Relaxed structures from a DFT study of interstitial F in Te (P3121)

They can include metastable forms and reference structures, such as a clean host or a free molecule. Learned potentials proposed many of the starting structures, and made any amorphous part.

A periodic cell (FTe54, charge -1), relaxed in r2SCAN+rVV10:
55
Lattice="-13.4167 0 0 -6.7084 -11.6192 0 -6.7084 3.8731 11.8911" pbc="T T T"
Te -9.533 -8.773 0.008
Te -16.296 -4.972 0.017
Te -11.748 -4.944 0.032
Te -7.331 -4.88 0.007
Te -13.816 -8.782 0.063
Te -9.398 -1.259 0.072
F -16.48 -10.061 0.547
Te -16.895 -7.84 1.917
Te -12.281 0.054 1.93
Te -12.059 -7.69 2.039
Te -7.721 -7.685 1.99
Te -14.498 -3.89 1.971
Te -9.951 -3.901 2.043
Te -5.525 -3.846 1.985
Te -7.642 -0.095 2.034
Te -3.275 0.009 1.975
Te -18.455 -6.663 3.907
Te -13.952 -6.727 3.915
Te -16.237 -2.853 3.936
Te -9.468 1.011 3.906
Te -5.016 1.038 3.947
Te -14.005 1.067 3.906
Te -9.472 -6.665 4.013
Te -11.762 -2.824 3.952
Te -7.275 -2.824 3.971
Te -18.494 -8.803 5.9
Te -13.969 -8.798 5.949
Te -16.281 -4.967 5.928
Te -9.529 -1.059 5.945
Te -14.027 -1.034 5.934
Te -22.965 -8.797 5.988
Te -20.743 -4.945 6
Te -11.81 -4.892 5.989
Te -18.484 -1.074 5.956
Te -16.723 -7.762 7.892
Te -18.906 -3.867 7.931
Te -14.487 -3.86 7.914
Te -16.694 -0.001 7.943
Te -7.764 0.002 7.936
Te -12.255 0.062 7.892
Te -21.25 -7.72 7.993
Te -12.234 -7.713 7.958
Te -10.071 -3.835 8.004
Te -14.08 -6.713 9.847
Te -18.432 -6.661 9.872
Te -20.615 -2.863 9.93
Te -16.227 -2.811 9.886
Te -11.883 -2.693 9.869
Te -18.434 1.022 9.907
Te -9.544 1.01 9.879
Te -14.025 1.111 9.878
Te -22.782 -6.757 10.145
Te -12.117 -4.785 11.843
Te -11.762 2.832 11.876
Te -7.345 2.808 11.886

A periodic cell (FTe54, charge +1), relaxed in r2SCAN+rVV10:
55
Lattice="-13.4167 0 0 -6.7084 -11.6192 0 -6.7084 3.8731 11.8911" pbc="T T T"
Te -13.994 -8.779 0.005
Te -9.563 -8.809 0.001
Te -7.282 -5.012 0.004
Te -16.21 -4.933 0.017
Te -5.088 -1.052 0.028
Te -11.689 -0.301 1.516
Te -7.791 -7.766 1.997
Te -16.645 -7.717 1.993
Te -12.229 -7.719 1.987
Te -9.913 -3.968 1.964
Te -14.437 -3.86 1.996
Te -5.487 -3.889 1.97
Te -7.638 0.034 2.04
Te -3.365 0.045 2.016
F -13.608 0.129 2.729
Te -18.441 -6.672 3.916
Te -13.996 -6.677 3.937
Te -9.531 -6.626 3.911
Te -7.249 -2.858 3.932
Te -16.237 -2.814 3.925
Te -11.659 -2.813 3.871
Te -9.472 1.022 3.943
Te -5.157 1.047 3.963
Te -14.471 1.316 4.313
Te -14.051 -8.812 5.948
Te -20.687 -4.936 5.942
Te -16.248 -4.909 5.94
Te -11.752 -4.884 5.913
Te -18.467 -8.751 5.952
Te -22.977 -8.75 6.031
Te -18.515 -1.098 5.961
Te -9.495 -1.067 5.955
Te -14.074 -0.955 5.968
Te -12.238 -7.767 7.906
Te -16.7 -7.727 7.919
Te -18.902 -3.856 7.932
Te -14.459 -3.87 7.917
Te -9.941 -3.882 7.926
Te -16.675 -0.047 7.913
Te -12.2 0.003 7.883
Te -7.715 0.019 7.95
Te -21.087 -7.718 7.974
Te -22.917 -6.608 9.827
Te -13.94 -6.764 9.9
Te -18.487 -6.682 9.876
Te -20.679 -2.81 9.876
Te -16.219 -2.831 9.868
Te -11.719 -2.842 9.901
Te -18.454 1.027 9.863
Te -13.964 0.954 9.874
Te -9.503 1.033 9.888
Te -20.538 2.72 11.786
Te -16.147 2.814 11.842
Te -25.128 -4.921 11.885
Te -18.482 -1.087 11.89

A periodic cell (FTe54, charge +1), relaxed in r2SCAN+rVV10:
55
Lattice="-13.4167 0 0 -6.7084 -11.6192 0 -6.7084 3.8731 11.8911" pbc="T T T"
Te -9.563 -1.105 0.003
Te -5.145 -0.912 0.043
Te -14.128 -8.75 0.059
Te -3.234 0.002 1.938
Te -16.764 -7.769 1.979
Te -12.167 -7.747 1.982
Te -7.738 -7.726 1.963
Te -14.418 -3.893 1.972
Te -9.962 -3.876 1.978
Te -5.511 -3.868 1.96
Te -12.198 -0.007 1.986
Te -7.738 -0.042 1.974
Te -13.982 -6.661 3.862
Te -9.532 -6.702 3.916
Te -16.191 -2.844 3.942
Te -11.741 -2.832 3.921
Te -7.267 -2.84 3.919
Te -13.963 1.037 3.935
Te -9.525 0.999 3.92
Te -4.986 0.985 3.925
Te -18.449 -6.729 3.966
Te -13.912 -8.885 5.815
Te -18.32 -8.829 5.945
Te -20.725 -4.937 5.942
Te -16.198 -4.923 5.933
Te -11.777 -4.937 5.937
Te -18.446 -1.116 5.944
Te -13.979 -1.068 5.949
Te -9.548 -1.123 5.932
Te -22.91 -8.807 5.961
Te -16.119 -8.024 7.475
Te -12.127 -7.76 7.923
Te -18.949 -3.881 7.938
Te -14.418 -3.856 7.928
Te -10.012 -3.869 7.923
Te -7.689 -0.101 7.894
Te -16.645 -0.016 7.912
Te -12.206 0.002 7.932
Te -21.198 -7.697 7.965
F -17.323 -7.226 9.162
Te -13.911 -6.75 9.848
Te -20.723 -2.747 9.829
Te -9.428 1.048 9.814
Te -23.028 -6.714 9.894
Te -16.204 -2.808 9.859
Te -11.769 -2.828 9.879
Te -18.428 1.015 9.862
Te -13.995 1.052 9.868
Te -18.919 -6.338 10.34
Te -9.52 -1.025 11.85
Te -11.828 -4.971 11.877
Te -16.21 -4.904 11.884
Te -18.454 -1.064 11.878
Te -14.006 -1.048 11.879
Te -20.676 2.789 11.87

A periodic cell (FTe54, charge +1), relaxed in r2SCAN+rVV10:
55
Lattice="-13.4167 0 0 -6.7084 -11.6192 0 -6.7084 3.8731 11.8911" pbc="T T T"
Te -18.452 -8.799 0.004
Te -14.028 -8.795 0.014
Te -9.574 -8.792 0.016
Te -11.806 -4.974 0.009
Te -7.297 -4.985 0.02
Te -16.245 -4.934 0.021
Te -5.061 -1.048 0.033
Te -11.678 -0.233 1.529
Te -16.677 -7.724 1.995
Te -12.265 -7.724 1.996
Te -7.827 -7.719 2.025
Te -9.949 -3.954 1.972
Te -14.472 -3.861 2
Te -5.499 -3.882 1.986
Te -7.682 -0.003 2.011
Te -3.346 0.061 2.034
F -13.1 0.866 2.776
Te -18.457 -6.674 3.927
Te -14.032 -6.681 3.946
Te -9.584 -6.588 3.914
Te -7.27 -2.854 3.944
Te -16.253 -2.809 3.939
Te -11.698 -2.801 3.882
Te -9.493 1.016 3.926
Te -5.168 1.043 3.971
Te -21.205 -10.171 4.398
Te -11.794 -4.873 5.925
Te -9.523 -1.072 5.949
Te -18.464 -8.756 5.96
Te -14.087 -8.815 5.95
Te -9.679 -8.728 6.048
Te -20.715 -4.936 5.955
Te -16.259 -4.903 5.953
Te -18.537 -1.099 5.968
Te -14.07 -0.885 5.951
Te -12.302 -7.751 7.932
Te -16.702 -7.715 7.931
Te -18.932 -3.864 7.942
Te -9.982 -3.882 7.941
Te -14.468 -3.838 7.921
Te -16.711 -0.037 7.928
Te -12.184 0.01 7.892
Te -7.755 0.009 7.949
Te -21.145 -7.737 7.969
Te -22.954 -6.655 9.853
Te -18.505 -6.689 9.877
Te -13.984 -6.716 9.922
Te -20.709 -2.822 9.886
Te -16.236 -2.82 9.881
Te -11.744 -2.832 9.912
Te -18.482 1.014 9.876
Te -13.95 0.974 9.874
Te -9.523 1.042 9.9
Te -16.154 2.724 11.809
Te -20.558 2.786 11.863

A periodic cell (FTe54, charge -1), relaxed in r2SCAN+rVV10:
55
Lattice="-13.4167 0 0 -6.7084 -11.6192 0 -6.7084 3.8731 11.8911" pbc="T T T"
Te -9.366 -9.119 0.01
Te -14.052 -8.733 0.015
Te -7.337 -4.989 0.004
Te -2.824 -4.883 -0.001
Te -5.1 -1.103 0.009
F -10.524 -6.777 0.36
Te -10.059 -3.729 1.909
Te -7.692 -7.826 1.976
Te -16.722 -7.711 1.964
Te -12.354 -7.575 1.983
Te -5.541 -3.881 1.98
Te -14.438 -3.809 1.964
Te -3.282 -0.08 2.016
Te -12.254 0.055 1.967
Te -7.788 0.05 1.963
Te -18.488 -6.691 3.926
Te -9.474 -6.723 3.869
Te -16.238 -2.826 3.938
Te -11.776 -2.76 3.915
Te -7.281 -2.822 3.933
Te -14.022 1.046 3.946
Te -9.54 1.069 3.926
Te -5.055 1.067 3.923
Te -14.1 -6.722 3.963
Te -18.51 -8.802 5.939
Te -9.532 -8.791 5.904
Te -20.722 -4.909 5.947
Te -11.793 -4.925 5.883
Te -9.581 -1.053 5.931
Te -14.05 -8.805 5.954
Te -16.319 -4.902 5.983
Te -14.074 -1.083 5.964
Te -5.09 -0.983 5.967
Te -12.26 -7.59 7.835
Te -21.188 -7.715 7.909
Te -16.732 -7.738 7.936
Te -18.963 -3.819 7.948
Te -14.556 -3.825 7.944
Te -10.027 -3.834 7.877
Te -12.284 0.01 7.919
Te -7.79 0.03 7.918
Te -16.776 0.108 7.975
Te -22.958 -6.627 9.829
Te -11.766 -2.787 9.845
Te -18.571 1.379 9.807
Te -18.479 -6.735 9.899
Te -14.054 -6.586 9.866
Te -20.745 -2.774 9.865
Te -14.019 1.015 9.9
Te -9.541 1.072 9.873
Te -16.226 -3.007 10.038
Te -18.545 -0.703 11.75
Te -11.777 -4.899 11.855
Te -16.286 2.9 11.855
Te -7.328 2.888 11.874

A periodic cell (FTe54, charge -1), relaxed in r2SCAN+rVV10:
55
Lattice="-13.4167 0 0 -6.7084 -11.6192 0 -6.7084 3.8731 11.8911" pbc="T T T"
Te -9.318 -9.143 0.034
Te -18.472 -8.806 0.013
Te -7.333 -5.008 0.029
Te -16.238 -4.904 0.047
Te -5.092 -1.11 0.047
Te -9.589 -1.039 0.004
Te -0.607 -1.013 0.029
Te -14.093 -8.788 0.057
F -10.913 -7.008 0.099
Te -10.093 -3.818 1.941
Te -7.688 -7.829 1.999
Te -16.713 -7.733 2.009
Te -12.39 -7.637 2.033
Te -5.55 -3.903 2.016
Te -14.433 -3.832 2.014
Te -12.239 0.021 2.015
Te -7.795 -0.004 2.001
Te -3.285 -0.093 2.059
Te -9.484 -6.765 3.907
Te -14.108 -6.771 4.023
Te -18.481 -6.706 3.965
Te -7.305 -2.856 3.96
Te -16.235 -2.839 3.981
Te -11.779 -2.821 3.959
Te -14.006 1.028 3.983
Te -9.539 1.025 3.968
Te -5.063 1.035 3.967
Te -22.942 -8.837 5.942
Te -11.78 -4.992 5.919
Te -14.049 -8.853 6.005
Te -18.495 -8.808 5.983
Te -20.73 -4.946 5.978
Te -16.294 -4.899 6.034
Te -14.048 -1.101 6.001
Te -9.579 -1.093 5.971
Te -18.525 -1.023 6.01
Te -21.186 -7.755 7.943
Te -12.235 -7.646 7.872
Te -10.012 -3.881 7.916
Te -16.719 -7.744 7.982
Te -18.977 -3.859 7.989
Te -14.477 -3.843 7.969
Te -12.262 -0.012 7.958
Te -7.789 -0.01 7.968
Te -16.794 0.069 8.011
Te -22.963 -6.689 9.869
Te -18.469 -6.738 9.946
Te -14.012 -6.621 9.903
Te -20.759 -2.821 9.915
Te -11.75 -2.827 9.887
Te -14.015 0.994 9.928
Te -9.537 1.046 9.921
Te -18.588 1.339 9.854
Te -16.217 -3.061 10.017
Te -18.569 -0.768 11.769

A periodic cell (FTe117, charge -1), relaxed in r2SCAN+rVV10:
118
Lattice="11.1806 11.6192 5.9455 -11.1806 11.6192 -5.9455 -6.7084 11.6192 11.8911" pbc="T T T"
Te -9.993 11.623 -4.005
Te -7.232 12.606 -2.055
Te -5.045 8.794 -1.978
Te -5.042 16.502 -2.023
Te -9.559 16.598 -2.033
Te -9.528 14.487 -0.057
Te -5.058 6.711 0.009
Te -0.634 6.776 -0.004
Te -7.276 10.608 -0.016
Te -2.813 10.61 0.007
Te -5.049 14.456 -0.032
Te -0.563 14.467 0.018
Te -11.804 18.345 0.009
Te -7.285 18.306 -0.036
Te -2.832 18.309 -0.01
Te -0.616 22.192 0.005
Te 3.233 3.812 1.929
Te -7.758 15.483 1.946
Te -1.053 3.922 1.961
Te -3.289 7.752 1.998
Te 1.159 7.775 1.992
Te -5.507 11.627 1.979
Te -1.046 11.64 2.007
Te 3.432 11.624 1.993
Te -12.21 15.486 1.966
Te -3.288 15.482 1.973
Te 1.202 15.486 2.02
Te -5.517 19.339 1.955
Te -1.049 19.341 1.975
Te 3.444 19.315 2.011
Te -14.464 19.372 2.002
Te -9.99 19.351 1.971
Te -3.273 23.225 1.972
Te -9.531 16.533 3.938
Te -7.296 20.398 3.934
Te -0.576 24.26 3.926
Te -2.861 4.909 3.989
Te -5.085 8.775 3.979
Te -0.619 8.8 3.992
Te 3.878 8.77 3.953
Te 1.654 12.635 3.989
Te 6.117 12.641 3.969
Te -7.293 12.663 3.966
Te -2.844 12.66 3.987
Te -5.069 16.517 3.962
Te -0.592 16.489 4.003
Te 3.896 16.509 3.988
Te -11.769 20.406 3.972
Te -2.828 20.371 3.966
Te 1.652 20.394 3.966
Te -5.05 24.274 3.957
Te 1.678 10.553 5.943
Te 6.129 10.57 5.939
Te -9.544 14.466 5.932
Te 8.329 14.468 5.947
Te -11.747 18.313 5.95
Te -7.298 18.346 5.931
Te -9.485 22.208 5.94
Te -5.055 22.207 5.941
Te -0.588 22.203 5.926
Te -2.823 26.071 5.941
Te -7.275 10.619 5.967
Te -2.873 10.587 5.965
Te -0.601 14.433 5.999
Te 3.91 14.444 5.972
Te -5.064 14.48 5.978
Te -2.839 18.315 5.96
Te 1.654 18.341 5.955
Te -13.854 21.971 6.003
Te -7.263 26.086 5.958
F -14.247 24.786 6.512
Te 3.442 11.599 7.921
Te -7.784 15.5 7.926
Te 1.219 15.482 7.938
Te -9.974 19.356 7.926
Te -5.531 19.411 7.909
Te -1.055 19.357 7.935
Te 3.442 19.371 7.928
Te -7.711 23.248 7.927
Te -3.272 23.229 7.929
Te 1.186 23.239 7.909
Te -9.873 27.143 7.938
Te -5.468 27.116 7.939
Te -5.505 11.633 7.973
Te -1.159 11.608 7.998
Te -3.353 15.514 7.999
Te 5.696 15.487 7.955
Te -12.097 23.105 7.953
Te -7.369 12.628 9.9
Te 1.68 12.67 9.916
Te -9.565 16.536 9.921
Te -0.54 16.496 9.945
Te 3.897 16.53 9.918
Te -5.194 16.644 9.904
Te -2.838 20.37 9.917
Te 1.662 20.409 9.919
Te -7.314 20.456 9.901
Te -9.499 24.295 9.912
Te -5.045 24.272 9.914
Te -0.595 24.262 9.897
Te -2.797 28.137 9.909
Te -7.237 28.157 9.932
Te -5.054 32.009 9.943
Te -2.704 12.576 10.17
Te -5.374 14.608 11.849
Te -0.454 14.471 11.93
Te -2.862 18.302 11.91
Te 1.673 18.342 11.895
Te 6.089 18.357 11.921
Te -5.063 22.213 11.905
Te -0.608 22.196 11.88
Te -2.818 26.077 11.896
Te -5.048 29.921 11.91
Te -1.054 19.342 13.863
Te 3.449 19.373 13.881
Te 1.179 23.23 13.86
Te -1.036 27.099 13.881
Te 1.634 20.38 15.851

A periodic cell (FTe117, charge +1), relaxed in r2SCAN+rVV10:
118
Lattice="11.1806 11.6192 5.9455 -11.1806 11.6192 -5.9455 -6.7084 11.6192 11.8911" pbc="T T T"
Te -9.47 11.346 -4.423
Te -5.054 8.747 -1.977
Te -7.288 12.642 -1.974
Te -9.517 16.521 -1.99
Te -5.085 16.535 -1.97
Te -0.411 22.143 -0.155
Te -5.084 6.679 -0.011
Te -0.586 6.698 -0.012
Te -7.309 10.582 -0.003
Te -2.837 10.575 -0.002
Te -9.529 14.48 0.007
Te -5.072 14.472 0.006
Te -0.645 14.49 0.017
Te -11.715 18.322 -0.036
Te -7.287 18.346 -0.002
Te -2.828 18.361 0.021
Te -14.399 19.315 1.934
Te -9.905 19.326 1.925
Te -1.062 3.874 1.968
Te 3.445 3.877 1.969
Te -3.28 7.712 1.968
Te 1.214 7.727 1.96
Te -5.519 11.606 1.972
Te -1.053 11.617 1.974
Te 3.408 11.619 1.987
Te -12.151 15.532 2.042
Te -7.7 15.469 1.959
Te -3.285 15.504 1.993
Te 1.162 15.5 1.982
Te 3.494 19.309 1.955
Te -5.501 19.374 1.989
Te -1.036 19.399 1.983
Te -3.327 23.303 2.05
F -0.071 23.266 2.907
Te -2.837 4.992 3.9
Te -0.57 8.758 3.937
Te -11.702 20.306 3.92
Te 1.706 20.403 3.895
Te -5.066 8.754 3.954
Te 3.875 8.792 3.965
Te -7.297 12.639 3.951
Te -2.84 12.645 3.951
Te 6.11 12.649 3.978
Te 1.619 12.655 3.961
Te -9.514 16.48 3.958
Te -5.078 16.525 3.973
Te -0.613 16.547 3.959
Te 3.857 16.508 3.961
Te -7.3 20.387 3.965
Te -2.831 20.422 3.961
Te -5.165 24.3 3.991
Te -1.079 24.557 4.361
Te -7.311 10.565 5.911
Te -2.818 10.573 5.912
Te 1.63 10.587 5.932
Te 3.852 14.446 5.933
Te 8.345 14.442 5.939
Te -5.07 14.459 5.944
Te -0.61 14.479 5.931
Te -11.744 18.29 5.937
Te -7.302 18.334 5.947
Te -2.826 18.359 5.925
Te 1.633 18.383 5.901
Te -13.899 22.224 5.861
Te -9.553 22.218 5.938
Te -7.358 26.095 5.938
Te 6.139 10.612 5.982
Te -9.532 14.439 5.955
Te -5.103 22.233 5.96
Te -2.868 26.179 6.016
Te -0.732 22.333 6.063
Te -5.492 11.594 7.854
Te -1.044 11.619 7.889
Te 3.412 11.613 7.915
Te -7.749 15.491 7.927
Te -3.289 15.5 7.93
Te 1.182 15.505 7.906
Te 5.628 15.488 7.912
Te -9.975 19.354 7.927
Te -5.515 19.363 7.926
Te -1.03 19.379 7.905
Te 3.417 19.37 7.91
Te -7.776 23.244 7.929
Te -10.016 27.13 7.929
Te -12.135 23.291 7.992
Te -3.345 23.264 7.977
Te 1.149 23.269 7.972
Te -5.632 27.133 7.963
Te -7.246 12.626 9.843
Te -2.816 12.745 9.823
Te -5.017 31.98 9.844
Te 1.628 12.655 9.894
Te -9.541 16.5 9.911
Te -0.59 16.541 9.895
Te 3.852 16.534 9.89
Te -5.087 16.556 9.924
Te -7.304 20.387 9.909
Te -2.82 20.398 9.907
Te 1.637 20.394 9.904
Te -9.583 24.261 9.909
Te -5.142 24.287 9.947
Te -2.83 28.136 9.921
Te -0.621 24.271 9.964
Te -7.38 28.187 9.957
Te -5.028 14.471 11.861
Te -0.587 14.487 11.871
Te -2.822 18.338 11.889
Te 1.639 18.343 11.891
Te 6.122 18.316 11.875
Te -5.081 22.204 11.901
Te -0.618 22.189 11.911
Te -2.852 26.084 11.902
Te -5.033 29.951 11.869
Te -1.05 19.369 13.878
Te 3.397 19.385 13.887
Te 1.171 23.231 13.88
Te -1.052 27.104 13.873
Te 1.624 20.435 15.88

A periodic cell (FTe54, charge -1), relaxed in r2SCAN+rVV10:
55
Lattice="-13.4167 0 0 -6.7084 -11.6192 0 -6.7084 3.8731 11.8911" pbc="T T T"
Te -18.48 -8.763 0.01
Te -14.016 -8.722 0.033
Te -7.375 -4.988 0.005
Te -2.86 -4.918 0.01
Te -5.213 -1.285 0.03
Te -9.548 -8.616 0.208
Te -16.696 -7.698 2.001
Te -12.285 -7.608 2.019
Te -7.632 -7.469 2.015
Te -5.566 -3.918 2.006
Te -14.506 -3.843 1.985
Te -10.031 -3.793 1.966
Te -3.407 -0.334 1.985
Te -12.211 0.049 1.98
Te -7.75 0.013 1.987
F -9.726 -9.348 2.345
Te -16.33 -2.826 3.918
Te -11.78 -2.766 3.928
Te -5.062 0.897 3.933
Te -13.962 1.055 3.919
Te -9.502 1.077 3.937
Te -18.448 -6.663 3.975
Te -14.063 -6.61 3.961
Te -9.467 -6.53 3.966
Te -7.306 -2.848 3.96
Te -9.558 -8.704 5.907
Te -11.812 -4.881 5.943
Te -14.038 -1.038 5.921
Te -18.513 -8.839 5.972
Te -14.015 -8.745 5.951
Te -20.729 -4.935 5.993
Te -16.297 -4.933 6.02
Te -5.144 -1.088 5.956
Te -9.552 -1.028 5.951
Te -21.18 -7.694 7.919
Te -12.264 -7.651 7.93
Te -14.465 -3.857 7.944
Te -10.014 -3.823 7.925
Te -12.274 0.005 7.919
Te -7.774 0.047 7.932
Te -16.73 0.117 7.881
Te -16.778 -7.765 7.977
Te -18.916 -3.868 7.978
Te -14.064 1.023 9.844
Te -18.477 1.118 9.847
Te -22.918 -6.657 9.878
Te -14.024 -6.617 9.898
Te -20.709 -2.789 9.88
Te -16.185 -2.838 9.944
Te -11.765 -2.789 9.888
Te -9.547 1.063 9.887
Te -18.498 -6.796 9.961
Te -18.534 -0.977 11.884
Te -16.25 2.85 11.878
Te -20.695 2.867 11.881

A periodic cell (FTe54, charge +1), relaxed in r2SCAN+rVV10:
55
Lattice="-13.4167 0 0 -6.7084 -11.6192 0 -6.7084 3.8731 11.8911" pbc="T T T"
Te -14.051 -8.814 0.011
Te -9.589 -8.791 0.01
Te -11.87 -4.982 0.028
Te -16.252 -4.94 0.01
Te -0.688 -1.076 0.021
Te -5.08 -1.023 0.031
Te -7.462 -4.75 0.071
Te -9.763 -1.002 0.081
Te -16.715 -7.737 2.002
Te -12.266 -7.74 1.997
Te -7.81 -7.719 1.979
Te -14.489 -3.861 2.015
Te -10.074 -3.895 2.005
Te -5.528 -3.867 1.968
Te -12.344 0.013 2.025
Te -7.779 0 2.009
Te -3.313 0.031 1.99
Te -14.032 -6.685 3.946
Te -9.571 -6.697 3.938
Te -7.283 -2.888 3.938
Te -5.132 1.044 3.922
Te -9.552 1.085 3.894
Te -18.482 -6.689 3.966
Te -16.242 -2.816 3.968
Te -11.82 -2.844 3.954
Te -14.023 1.06 4.015
Te -18.447 -8.795 5.941
Te -9.473 -1.125 5.857
Te -14.055 -8.797 5.957
Te -9.608 -8.801 5.959
Te -20.751 -4.979 5.964
Te -11.838 -4.963 5.963
Te -16.266 -4.921 5.973
Te -18.494 -1.062 5.973
Te -13.852 -1.02 5.998
Te -11.662 -0.191 7.557
Te -16.696 -7.715 7.947
Te -12.293 -7.728 7.944
Te -18.948 -3.888 7.933
Te -9.978 -3.942 7.919
Te -7.665 -0.007 7.947
Te -21.254 -7.75 7.96
Te -14.492 -3.85 7.96
Te -16.799 0.051 7.985
F -12.753 0.761 9.166
Te -23.029 -6.61 9.841
Te -11.711 -2.784 9.839
Te -18.488 -6.691 9.882
Te -14.046 -6.691 9.905
Te -20.718 -2.854 9.89
Te -16.284 -2.816 9.894
Te -18.617 1.034 9.921
Te -9.463 1.014 9.868
Te -14.533 1.466 10.412
Te -11.814 -4.859 11.878

A periodic cell (FTe54, charge +1), relaxed in HSE06:
55
Lattice="-13.4167 0 0 -6.7084 -11.6192 0 -6.7084 3.8731 11.8911" pbc="T T T"
Te -13.975 -8.747 0.002
Te -7.258 -4.973 0.008
Te -16.198 -4.902 0.015
Te -11.75 -4.928 0.001
Te -5.063 -1.018 0.018
Te -11.707 -0.298 1.517
Te -16.685 -7.72 1.983
Te -12.264 -7.727 1.987
Te -7.815 -7.749 1.976
Te -9.949 -3.965 1.966
Te -14.475 -3.866 1.992
Te -5.52 -3.888 1.972
Te -7.701 0.033 2.038
Te -3.392 0.048 2.01
F -13.555 0.131 2.79
Te -18.425 -6.708 3.918
Te -13.984 -6.715 3.938
Te -9.502 -6.672 3.903
Te -16.219 -2.851 3.928
Te -11.63 -2.859 3.89
Te -7.24 -2.887 3.931
Te -5.142 1.007 3.949
Te -9.461 1 3.96
Te -14.483 1.31 4.332
Te -14.033 -8.787 5.935
Te -20.664 -4.902 5.944
Te -16.226 -4.884 5.937
Te -11.722 -4.867 5.921
Te -18.496 -1.063 5.949
Te -22.953 -8.728 6.011
Te -18.455 -8.721 5.956
Te -9.48 -1.034 5.961
Te -14.085 -0.9 6.009
Te -12.268 -7.779 7.879
Te -16.725 -7.724 7.922
Te -18.94 -3.859 7.929
Te -14.487 -3.87 7.915
Te -9.975 -3.882 7.92
Te -16.715 -0.048 7.909
Te -12.248 0.029 7.91
Te -7.763 0.016 7.948
Te -21.133 -7.729 7.968
Te -22.917 -6.654 9.826
Te -13.914 -6.788 9.872
Te -18.465 -6.717 9.879
Te -16.202 -2.867 9.872
Te -11.7 -2.858 9.888
Te -20.663 -2.843 9.879
Te -13.959 0.938 9.899
Te -18.432 0.986 9.865
Te -9.499 1.01 9.895
Te -20.494 2.745 11.756
Te -16.159 2.844 11.849
Te -25.099 -4.884 11.867
Te -16.25 -4.907 11.886

A periodic cell (FTe54, charge -1), relaxed in HSE06:
55
Lattice="-13.4167 0 0 -6.7084 -11.6192 0 -6.7084 3.8731 11.8911" pbc="T T T"
Te -9.508 -8.739 0.018
Te -11.723 -4.918 0.035
Te -2.872 -4.937 0.02
Te -7.307 -4.844 0.002
Te -13.796 -8.768 0.055
Te -9.357 -1.238 0.062
F -16.477 -10.056 0.537
Te -16.937 -7.837 1.918
Te -12.303 0.057 1.933
Te -12.109 -7.696 2.034
Te -7.754 -7.672 1.996
Te -14.529 -3.896 1.973
Te -9.983 -3.899 2.034
Te -5.568 -3.846 1.987
Te -7.679 -0.126 2.035
Te -3.307 0.008 1.975
Te -18.453 -6.671 3.912
Te -13.922 -6.749 3.936
Te -16.228 -2.882 3.934
Te -13.997 1.041 3.903
Te -9.448 0.966 3.897
Te -5.008 1.007 3.943
Te -9.475 -6.703 4.009
Te -11.735 -2.863 3.956
Te -7.266 -2.864 3.979
Te -18.469 -8.77 5.887
Te -16.253 -4.935 5.924
Te -14.002 -1.003 5.923
Te -9.506 -1.02 5.942
Te -22.954 -8.768 5.99
Te -13.947 -8.77 5.95
Te -20.73 -4.921 6.007
Te -11.79 -4.86 5.995
Te -18.461 -1.04 5.953
Te -16.756 -7.754 7.882
Te -18.937 -3.875 7.938
Te -14.527 -3.864 7.913
Te -16.725 -0.002 7.939
Te -7.791 0.002 7.937
Te -12.289 0.064 7.89
Te -21.275 -7.729 7.991
Te -12.264 -7.714 7.953
Te -10.111 -3.815 7.993
Te -18.413 -6.705 9.874
Te -14.064 -6.747 9.851
Te -20.605 -2.887 9.94
Te -16.209 -2.844 9.892
Te -11.88 -2.721 9.87
Te -18.412 0.998 9.916
Te -9.535 0.983 9.879
Te -14.009 1.083 9.872
Te -22.767 -6.788 10.148
Te -12.106 -4.742 11.851
Te -7.327 2.843 11.886
Te -11.751 2.868 11.886

A periodic cell (FTe54, charge +1), relaxed in DD-RSH-CAM:
55
Lattice="-13.4167 0 0 -6.7084 -11.6192 0 -6.7084 3.8731 11.8911" pbc="T T T"
Te -13.991 -8.773 -0.001
Te -7.267 -4.989 0.011
Te -16.217 -4.918 0.015
Te -5.058 -1.038 0.021
Te -11.718 -0.3 1.519
Te -7.786 -7.755 1.983
Te -16.666 -7.721 1.978
Te -12.245 -7.729 1.976
Te -9.927 -3.96 1.965
Te -14.457 -3.866 1.988
Te -5.494 -3.881 1.979
Te -7.686 0.031 2.03
Te -3.355 0.054 2.023
F -13.464 0.148 2.864
Te -18.433 -6.69 3.914
Te -13.992 -6.701 3.929
Te -9.509 -6.648 3.894
Te -7.245 -2.864 3.936
Te -16.226 -2.833 3.929
Te -11.65 -2.842 3.88
Te -9.477 1.014 3.946
Te -5.148 1.028 3.954
Te -14.475 1.319 4.332
Te -14.056 -8.811 5.933
Te -20.676 -4.922 5.944
Te -16.234 -4.906 5.935
Te -11.736 -4.887 5.918
Te -22.976 -8.74 6.019
Te -18.466 -8.739 5.957
Te -18.507 -1.084 5.953
Te -9.502 -1.052 5.957
Te -14.096 -0.926 6.007
Te -12.267 -7.779 7.891
Te -16.703 -7.731 7.917
Te -18.921 -3.857 7.93
Te -14.462 -3.867 7.909
Te -9.954 -3.88 7.917
Te -16.697 -0.048 7.916
Te -12.23 0.026 7.903
Te -7.748 0.014 7.947
Te -21.109 -7.725 7.971
Te -22.924 -6.632 9.821
Te -13.941 -6.765 9.876
Te -18.469 -6.704 9.879
Te -20.673 -2.826 9.878
Te -16.205 -2.848 9.864
Te -11.713 -2.839 9.885
Te -18.452 1.003 9.865
Te -13.967 0.959 9.891
Te -9.511 1.031 9.892
Te -20.537 2.737 11.773
Te -16.169 2.82 11.828
Te -25.112 -4.905 11.859
Te -16.25 -4.927 11.881
Te -18.471 -1.077 11.888
